Trigonal TmTbNi8Cd2 from first principles

The starting structure is that of Mg2CeYNi8 (R3m), with Ce replaced by Tm, Mg replaced by Cd, and Y replaced by Tb.

Method
VASP relaxed the atoms and the lattice in PBE, with PBE PAW potentials (Ni_pv, Cd, Tb_3, Tm_3), a 520 eV cutoff, Gaussian smearing of 0.1 eV and 6×6×6 k-points along the computed cell's own vectors. The spins are collinear and spin–orbit coupling is left out, so no moment has an orbital part. An atom's moment is the part within a sphere round it, so the atoms' moments needn't add up to the cell's.

Computing times, on virtual CPUs of a shared Intel Xeon server
Method | k-points | Work | Runs | Total CPU time
PBE (VASP) | 6×6×6 | 1 cell of 12 atoms, relaxed | 5 | 16 h
A total includes any relaxation, mostly from another method's geometry, and further runs for band edges, spin states, other properties or references, whose cells and meshes can differ.

The 4f electrons of Tb are frozen in the core, as in Tb³⁺, so no computed moment includes theirs. By Hund's rules the free ion has 9 μB, from spin and orbit together, and a crystal's field can lower that. The 4f electrons of Tm are frozen in the core, as in Tm³⁺, so no computed moment includes theirs. By Hund's rules the free ion has 7 μB, from spin and orbit together, and a crystal's field can lower that. The PBE formation energy is against the pure elements, each relaxed by the same method, and has no fitted corrections. In a test on known compounds, such values lay typically 0.05 eV per atom from measured enthalpies, and over 0.18 in one case of ten. It doesn't show whether the crystal is stable against other compounds.

Structure
The crystal is trigonal, R3m (No. 160, hexagonal axes), with a = 4.956 Å, c = 24.230 Å. These and the sites are of the conventional cell, and the computed one has 12 atoms.

Element | Site | Position | Spin moment in PBE, without the 4f electrons of Tb and Tm (μB)
Ni | 9b | 0.1653, 0.3306, 0.2712 | 0.00
Ni | 9b | 0.3350, 0.1675, 0.1036 | 0.00
Ni | 3a | 0, 0, 0.1879 | 0.00
Ni | 3a | 0, 0, 0.6878 | 0.00
Cd | 3a | 0, 0, 0.8757 | 0.00
Cd | 3a | 0, 0, 0.3742 | 0.00
Tb | 3a | 0, 0, 0.4999 | 0.00
Tm | 3a | 0, 0, 0.0002 | 0.00

Results
Net spin moment of the 12-atom cell, without the 4f electrons of Tb and Tm: PBE gives 0.01 μB
Formation energy: PBE gives −0.359 eV/atom
Volume: PBE gives 14.32 Å³ per atom

In PBE the state given has no atom with a moment of 0.1 μB or more, and no gap or one of under 0.1 eV. Its spins started with sizes of 1.5 μB on Ni. The crystal was first relaxed from a start with parallel spins, and two other patterns of signs were then tried at that geometry. Both ended with much the same moments as the first. An order that wasn't tried may lie lower. The relaxation kept the symmetry of the atoms and their starting spins. Any distortions of under 0.02 Å were then averaged out.